Relaxed structures: HfRu

In HfRu, a fraction x of the Hf atoms was replaced by Al. Every composition used one cell of 6 atoms with 3 of these sites, and the atoms and the lattice relaxed.

HfRu (R-3m), relaxed in PBEsol (VASP):
{"group": "R-3m", "cell": {"a": 4.527, "c": 5.549}, "sites": [["Hf", "3a", 0, 0, 0], ["Ru", "3b", 0, 0, 0.5]]}

HfRu (R-3m), relaxed in LDA (Quantum ESPRESSO):
{"group": "R-3m", "cell": {"a": 4.495, "c": 5.51}, "sites": [["Hf", "3a", 0, 0, 0], ["Ru", "3b", 0, 0, 0.5]]}

HfRu (R-3m), relaxed in r2SCAN (VASP):
{"group": "R-3m", "cell": {"a": 4.56, "c": 5.586}, "sites": [["Hf", "3a", 0, 0, 0], ["Ru", "3b", 0, 0, 0.5]]}

HfRu (R-3m), relaxed in PBE (CP2K):
{"group": "R-3m", "cell": {"a": 4.588, "c": 5.621}, "sites": [["Hf", "3a", 0, 0, 0], ["Ru", "3b", 0, 0, 0.5]]}

Hf2AlRu3 (P-3m1), relaxed in LDA (Quantum ESPRESSO):
{"group": "P-3m1", "cell": {"a": 4.423, "c": 5.326}, "sites": [["Al", "1a", 0, 0, 0], ["Hf", "2d", "1/3", "2/3", 0.3196], ["Ru", "1b", 0, 0, 0.5], ["Ru", "2d", "1/3", "2/3", 0.8291]]}

Hf2AlRu3 (P-3m1), relaxed in r2SCAN (VASP):
{"group": "P-3m1", "cell": {"a": 4.481, "c": 5.386}, "sites": [["Al", "1a", 0, 0, 0], ["Hf", "2d", "1/3", "2/3", 0.3193], ["Ru", "1b", 0, 0, 0.5], ["Ru", "2d", "1/3", "2/3", 0.8295]]}

Hf2AlRu3 (P-3m1), relaxed in PBE (CP2K):
{"group": "P-3m1", "cell": {"a": 4.51, "c": 5.43}, "sites": [["Al", "1a", 0, 0, 0], ["Hf", "2d", "1/3", "2/3", 0.3199], ["Ru", "1b", 0, 0, 0.5], ["Ru", "2d", "1/3", "2/3", 0.8295]]}
